Crystal record: Cd4S2TeSe (P4mm)

This crystal was built from Ge2STe (Pmc21; itself made from GeTe by substitution) by making a 1 + 1 superlattice of Te and Se (001) planes, then replacing Ge by Cd.

rVV10: plane-wave DFT, gave the structure

Computing times, on virtual CPUs of a shared Intel Xeon (Granite Rapids) server
Method | k-points | One run
rVV10 | 9×8×3 | 4.4 min on 1 CPU
HSEsol | 5×4×2 | 4.5 min on 2 CPUs
One run is the wall time to compute the 8-atom cell from scratch, at fixed geometry with those k-points, plus any analysis of its bands, orbitals and charges, which differs between methods.

An atom moved by 1.1 Å as the cell relaxed, so its bonds may not be those that it was built with. The cell's proportions changed by 60% as it relaxed. A machine-learned potential finds that this structure, once disturbed, distorts and gains at least 114 meV per atom. The density of states is a broadened average over interpolated bands, and can be 20% or more from the value at the Fermi level itself. The formation energy's elemental references include the S8 molecule. The geometry comes from the rVV10 functional, which tends to make lattice constants too large, by up to about 3%.

Formation energy (eV/atom): rVV10 gives −0.469
Volume per atom (Å³): rVV10 gives 25.37
Density of states at E_F (states/eV per atom): rVV10 gives 0.13

It has no band gap in rVV10, and the states at the Fermi level are mainly Te p and Cd s.

{"space_group": "P4mm (No. 99)", "abc_angstrom": [3.916, 3.916, 13.237], "angles": [90, 90, 90], "sites": [["S", "1a", 0, 0, 0.9068], ["S", "1a", 0, 0, 0.3857], ["Cd", "1a", 0, 0, 0.579], ["Cd", "1a", 0, 0, 0.1016], ["Cd", "1b", 0.5, 0.5, 0.3498], ["Cd", "1b", 0.5, 0.5, 0.8766], ["Se", "1b", 0.5, 0.5, 0.1458], ["Te", "1b", 0.5, 0.5, 0.6546]]}